Relaxed structures: Cs2PdI2Cl4

In Cs2PdI2Cl4, one Cs atom in 8 was replaced by K, Rb or Sr. All runs used one cell of 36 atoms, in which the atoms and the lattice relaxed.

Cs2PdI2Cl4 (I4/mmm), relaxed in r2SCAN:
{"group": "I4/mmm", "cell": {"a": 8.223, "c": 8.916}, "sites": [["Cl", "8h", 0.1994, 0.1994, 0], ["Cs", "4d", 0, 0.5, 0.25], ["I", "4e", 0, 0, 0.3408], ["Pd", "2a", 0, 0, 0]]}

Cs2PdI2Cl4 (I4/mmm), relaxed in PBEsol:
{"group": "I4/mmm", "cell": {"a": 8.044, "c": 8.76}, "sites": [["Cl", "8h", 0.2023, 0.2023, 0], ["Cs", "4d", 0, 0.5, 0.25], ["I", "4e", 0, 0, 0.3369], ["Pd", "2a", 0, 0, 0]]}

K substituting for Cs in Cs2PdI2Cl4 (I4/mmm), 1 in 8, relaxed in r2SCAN:
{"group": "I-42m", "cell": {"a": 11.582, "c": 17.789}, "sites": [["Cl", "16j", 0.0451, 0.2436, 0.3813], ["Cl", "16j", 0.0546, 0.2542, 0.8751], ["Cs", "2a", 0, 0, 0], ["Cs", "4c", 0, 0.5, 0], ["Cs", "4d", 0, 0.5, 0.25], ["Cs", "4e", 0, 0, 0.2508], ["I", "8i", 0.2464, 0.2464, 0.0472], ["I", "8i", 0.2465, 0.2465, 0.2069], ["K", "2b", 0, 0, 0.5], ["Pd", "8i", 0.2451, 0.2451, 0.378]]}

K substituting for Cs in Cs2PdI2Cl4 (I4/mmm), 1 in 8, relaxed in PBEsol:
{"group": "I-42m", "cell": {"a": 11.334, "c": 17.482}, "sites": [["Cl", "16j", 0.0423, 0.2436, 0.382], ["Cl", "16j", 0.0517, 0.2541, 0.8754], ["Cs", "2a", 0, 0, 0], ["Cs", "4c", 0, 0.5, 0], ["Cs", "4d", 0, 0.5, 0.25], ["Cs", "4e", 0, 0, 0.2512], ["I", "8i", 0.2461, 0.2461, 0.0467], ["I", "8i", 0.2467, 0.2467, 0.2102], ["K", "2b", 0, 0, 0.5], ["Pd", "8i", 0.2451, 0.2451, 0.3782]]}

Rb substituting for Cs in Cs2PdI2Cl4 (I4/mmm), 1 in 8, relaxed in r2SCAN:
{"group": "I-42m", "cell": {"a": 11.597, "c": 17.807}, "sites": [["Cl", "16j", 0.0476, 0.2466, 0.3784], ["Cl", "16j", 0.0526, 0.2522, 0.8751], ["Cs", "2a", 0, 0, 0], ["Cs", "4c", 0, 0.5, 0], ["Cs", "4d", 0, 0.5, 0.25], ["Cs", "4e", 0, 0, 0.2504], ["I", "8i", 0.2482, 0.2482, 0.2056], ["I", "8i", 0.2486, 0.2486, 0.0462], ["Pd", "8i", 0.2474, 0.2474, 0.3768], ["Rb", "2b", 0, 0, 0.5]]}

Rb substituting for Cs in Cs2PdI2Cl4 (I4/mmm), 1 in 8, relaxed in PBEsol:
{"group": "I-42m", "cell": {"a": 11.35, "c": 17.501}, "sites": [["Cl", "16j", 0.045, 0.2468, 0.3786], ["Cl", "16j", 0.0496, 0.252, 0.8752], ["Cs", "2a", 0, 0, 0], ["Cs", "4c", 0, 0.5, 0], ["Cs", "4d", 0, 0.5, 0.25], ["Cs", "4e", 0, 0, 0.2505], ["I", "8i", 0.2483, 0.2483, 0.2084], ["I", "8i", 0.2485, 0.2485, 0.0451], ["Pd", "8i", 0.2476, 0.2476, 0.3766], ["Rb", "2b", 0, 0, 0.5]]}

Sr substituting for Cs in Cs2PdI2Cl4 (I4/mmm), 1 in 8, relaxed in r2SCAN:
{"group": "I-42m", "cell": {"a": 11.451, "c": 17.859}, "sites": [["Cl", "16j", 0.0301, 0.2258, 0.3953], ["Cl", "16j", 0.064, 0.2651, 0.8765], ["Cs", "2a", 0, 0, 0], ["Cs", "4c", 0, 0.5, 0], ["Cs", "4d", 0, 0.5, 0.25], ["Cs", "4e", 0, 0, 0.2459], ["I", "8i", 0.237, 0.237, 0.2175], ["I", "8i", 0.2381, 0.2381, 0.0489], ["Pd", "8i", 0.2331, 0.2331, 0.3847], ["Sr", "2b", 0, 0, 0.5]]}

Sr substituting for Cs in Cs2PdI2Cl4 (I4/mmm), 1 in 8, relaxed in PBEsol:
{"group": "I-42m", "cell": {"a": 11.206, "c": 17.567}, "sites": [["Cl", "16j", 0.0282, 0.2266, 0.3958], ["Cl", "16j", 0.0595, 0.2634, 0.8776], ["Cs", "2a", 0, 0, 0], ["Cs", "4c", 0, 0.5, 0], ["Cs", "4d", 0, 0.5, 0.25], ["Cs", "4e", 0, 0, 0.2468], ["I", "8i", 0.2382, 0.2382, 0.2209], ["I", "8i", 0.2396, 0.2396, 0.049], ["Pd", "8i", 0.2342, 0.2342, 0.3851], ["Sr", "2b", 0, 0, 0.5]]}
